SbAgSn2Al2 (P-6m2)

SbAgSn2Al2 was derived from AuAgCu2In2 (P-6m2; itself made from Cu2In by substitution) by replacing Cu by Sn, then replacing Au by Sb, then replacing In by Al.

Method
The geometry is from PBE (GPAW, 550 eV cutoff) under symmetry constraints. Values from the machine-learned potential PET-OMat-S and PBEsol (VASP) follow a separate relaxation.

Computing times, on virtual CPUs of a shared server
Method | k-points | One run
PBE (GPAW) | 8×8×6 | 93 s on 2 CPUs
PBEsol (VASP) | 8×8×6 | not given
SCAN (VASP) | 8×8×6 | not given
PET-OMat-S | n/a | under 1 s on 1 CPU
One run is the wall time to compute the 6-atom cell from scratch, at fixed geometry with those k-points, plus any analysis of its bands, orbitals and charges, which differs between methods.

A machine-learned potential finds that this structure, once disturbed, distorts and gains at least 88 meV per atom. The density of states is a broadened average over interpolated bands, and can be 20% or more from the value at the Fermi level itself. In a related crystal, the density of states at E_F still moved on a denser k-mesh. A review of the runs doubts the density of states from PBE (GPAW), PBEsol (VASP) and SCAN (VASP), as the k-mesh, or the interpolation on it, may be too coarse.

Structure
data_SbAgSn2Al2
_symmetry_space_group_name_H-M 'P-6m2'
_symmetry_Int_Tables_number 187
_cell_length_a 5.004
_cell_length_b 5.004
_cell_length_c 6.361
_cell_angle_alpha 90
_cell_angle_beta 90
_cell_angle_gamma 120
loop_
_atom_site_label
_atom_site_fract_x
_atom_site_fract_y
_atom_site_fract_z
Sn1 0 0 0.2624
Ag1 0.3333 0.6667 0.5
Al1 0.6667 0.3333 0.5
Al2 0.3333 0.6667 0
Sb1 0.6667 0.3333 0

Properties
Property | PBE | PET-OMat-S | PBEsol
Formation energy (eV/atom) | 0.173 | 0.159 | n/a
Volume per atom (Å³) | 22.99 | 23.18 | 22.00
Bulk modulus (GPa) | n/a | 53 | n/a
Density of states at E_F (states/eV per atom) | 0.39 | n/a | 0.38

It has no band gap in PBE.

Stability
At 0 K, PET-OMat-S finds it unstable, with imaginary vibration at the zone centre (down to 70i cm⁻¹). In PBE it is unstable against its elements.